Relaxed structures: Ru2RhAl3

In Ru2RhAl3, one Rh atom in 4 was replaced by Mn, Ag or Au. All runs used one cell of 24 atoms, in which the atoms and the lattice relaxed.

Ru2RhAl3 (P4/mmm), relaxed in r2SCAN+rVV10:
{"group": "P4/mmm", "cell": {"a": 2.972, "c": 8.931}, "sites": [["Al", "1d", 0.5, 0.5, 0.5], ["Al", "2h", 0.5, 0.5, 0.1708], ["Rh", "1a", 0, 0, 0], ["Ru", "2g", 0, 0, 0.3329]]}

Ru2RhAl3 (P4/mmm), relaxed in HSE06:
{"group": "P4/mmm", "cell": {"a": 2.971, "c": 8.91}, "sites": [["Al", "1d", 0.5, 0.5, 0.5], ["Al", "2h", 0.5, 0.5, 0.1731], ["Rh", "1a", 0, 0, 0], ["Ru", "2g", 0, 0, 0.3328]]}

Mn substituting for Rh in Ru2RhAl3 (P4/mmm), 1 in 4, spin-polarized, relaxed in r2SCAN:
{"group": "I4/mmm", "cell": {"a": 5.995, "c": 17.834}, "sites": [["Al", "8f", 0.25, 0.25, 0.25], ["Al", "16m", 0.2427, 0.2427, 0.4119], ["Mn", "2a", 0, 0, 0], ["Rh", "2b", 0, 0, 0.5], ["Rh", "4c", 0, 0.5, 0], ["Ru", "4e", 0, 0, 0.1602], ["Ru", "4e", 0, 0, 0.3306], ["Ru", "8g", 0, 0.5, 0.1667]]}

Mn substituting for Rh in Ru2RhAl3 (P4/mmm), 1 in 4, spin-polarized, relaxed in PBEsol:
{"group": "I4/mmm", "cell": {"a": 5.966, "c": 17.78}, "sites": [["Al", "8f", 0.25, 0.25, 0.25], ["Al", "16m", 0.2454, 0.2454, 0.4137], ["Mn", "2a", 0, 0, 0], ["Rh", "2b", 0, 0, 0.5], ["Rh", "4c", 0, 0.5, 0], ["Ru", "4e", 0, 0, 0.1608], ["Ru", "4e", 0, 0, 0.3316], ["Ru", "8g", 0, 0.5, 0.1666]]}

Mn substituting for Rh in Ru2RhAl3 (P4/mmm), 1 in 4, spin-polarized, relaxed in r2SCAN+rVV10:
{"group": "I4/mmm", "cell": {"a": 5.98, "c": 17.799}, "sites": [["Al", "8f", 0.25, 0.25, 0.25], ["Al", "16m", 0.243, 0.243, 0.4121], ["Mn", "2a", 0, 0, 0], ["Rh", "2b", 0, 0, 0.5], ["Rh", "4c", 0, 0.5, 0], ["Ru", "4e", 0, 0, 0.1603], ["Ru", "4e", 0, 0, 0.3307], ["Ru", "8g", 0, 0.5, 0.1666]]}

Mn substituting for Rh in Ru2RhAl3 (P4/mmm), 1 in 4, spin-polarized, relaxed in HSE06:
{"group": "I4/mmm", "cell": {"a": 6.001, "c": 17.764}, "sites": [["Al", "8f", 0.25, 0.25, 0.25], ["Al", "16m", 0.24, 0.24, 0.4095], ["Mn", "2a", 0, 0, 0], ["Rh", "2b", 0, 0, 0.5], ["Rh", "4c", 0, 0.5, 0], ["Ru", "4e", 0, 0, 0.1588], ["Ru", "4e", 0, 0, 0.3295], ["Ru", "8g", 0, 0.5, 0.1669]]}

Ag substituting for Rh in Ru2RhAl3 (P4/mmm), 1 in 4, relaxed in r2SCAN:
{"group": "I4/mmm", "cell": {"a": 5.998, "c": 17.916}, "sites": [["Ag", "2a", 0, 0, 0], ["Al", "8f", 0.25, 0.25, 0.25], ["Al", "16m", 0.2424, 0.2424, 0.411], ["Rh", "2b", 0, 0, 0.5], ["Rh", "4c", 0, 0.5, 0], ["Ru", "4e", 0, 0, 0.1636], ["Ru", "4e", 0, 0, 0.3306], ["Ru", "8g", 0, 0.5, 0.1666]]}

Ag substituting for Rh in Ru2RhAl3 (P4/mmm), 1 in 4, relaxed in PBEsol:
{"group": "I4/mmm", "cell": {"a": 5.98, "c": 17.899}, "sites": [["Ag", "2a", 0, 0, 0], ["Al", "8f", 0.25, 0.25, 0.25], ["Al", "16m", 0.243, 0.243, 0.4116], ["Rh", "2b", 0, 0, 0.5], ["Rh", "4c", 0, 0.5, 0], ["Ru", "4e", 0, 0, 0.1639], ["Ru", "4e", 0, 0, 0.3307], ["Ru", "8g", 0, 0.5, 0.1665]]}

Ag substituting for Rh in Ru2RhAl3 (P4/mmm), 1 in 4, relaxed in r2SCAN+rVV10:
{"group": "I4/mmm", "cell": {"a": 5.984, "c": 17.878}, "sites": [["Ag", "2a", 0, 0, 0], ["Al", "8f", 0.25, 0.25, 0.25], ["Al", "16m", 0.2426, 0.2426, 0.4112], ["Rh", "2b", 0, 0, 0.5], ["Rh", "4c", 0, 0.5, 0], ["Ru", "4e", 0, 0, 0.1637], ["Ru", "4e", 0, 0, 0.3307], ["Ru", "8g", 0, 0.5, 0.1666]]}

Ag substituting for Rh in Ru2RhAl3 (P4/mmm), 1 in 4, relaxed in HSE06:
{"group": "I4/mmm", "cell": {"a": 5.994, "c": 17.798}, "sites": [["Ag", "2a", 0, 0, 0], ["Al", "8f", 0.25, 0.25, 0.25], ["Al", "16m", 0.2416, 0.2416, 0.4097], ["Rh", "2b", 0, 0, 0.5], ["Rh", "4c", 0, 0.5, 0], ["Ru", "4e", 0, 0, 0.1631], ["Ru", "4e", 0, 0, 0.3303], ["Ru", "8g", 0, 0.5, 0.1667]]}

Au substituting for Rh in Ru2RhAl3 (P4/mmm), 1 in 4, relaxed in r2SCAN:
{"group": "I4/mmm", "cell": {"a": 5.995, "c": 17.918}, "sites": [["Al", "8f", 0.25, 0.25, 0.25], ["Al", "16m", 0.2429, 0.2429, 0.4112], ["Au", "2a", 0, 0, 0], ["Rh", "2b", 0, 0, 0.5], ["Rh", "4c", 0, 0.5, 0], ["Ru", "4e", 0, 0, 0.164], ["Ru", "4e", 0, 0, 0.3307], ["Ru", "8g", 0, 0.5, 0.1666]]}

Au substituting for Rh in Ru2RhAl3 (P4/mmm), 1 in 4, relaxed in PBEsol:
{"group": "I4/mmm", "cell": {"a": 5.979, "c": 17.897}, "sites": [["Al", "8f", 0.25, 0.25, 0.25], ["Al", "16m", 0.2432, 0.2432, 0.4117], ["Au", "2a", 0, 0, 0], ["Rh", "2b", 0, 0, 0.5], ["Rh", "4c", 0, 0.5, 0], ["Ru", "4e", 0, 0, 0.1641], ["Ru", "4e", 0, 0, 0.3307], ["Ru", "8g", 0, 0.5, 0.1666]]}

Au substituting for Rh in Ru2RhAl3 (P4/mmm), 1 in 4, relaxed in r2SCAN+rVV10:
{"group": "I4/mmm", "cell": {"a": 5.981, "c": 17.881}, "sites": [["Al", "8f", 0.25, 0.25, 0.25], ["Al", "16m", 0.243, 0.243, 0.4113], ["Au", "2a", 0, 0, 0], ["Rh", "2b", 0, 0, 0.5], ["Rh", "4c", 0, 0.5, 0], ["Ru", "4e", 0, 0, 0.164], ["Ru", "4e", 0, 0, 0.3307], ["Ru", "8g", 0, 0.5, 0.1666]]}

Au substituting for Rh in Ru2RhAl3 (P4/mmm), 1 in 4, relaxed in HSE06:
{"group": "I4/mmm", "cell": {"a": 5.99, "c": 17.8}, "sites": [["Al", "8f", 0.25, 0.25, 0.25], ["Al", "16m", 0.2424, 0.2424, 0.4098], ["Au", "2a", 0, 0, 0], ["Rh", "2b", 0, 0, 0.5], ["Rh", "4c", 0, 0.5, 0], ["Ru", "4e", 0, 0, 0.1635], ["Ru", "4e", 0, 0, 0.3306], ["Ru", "8g", 0, 0.5, 0.1667]]}
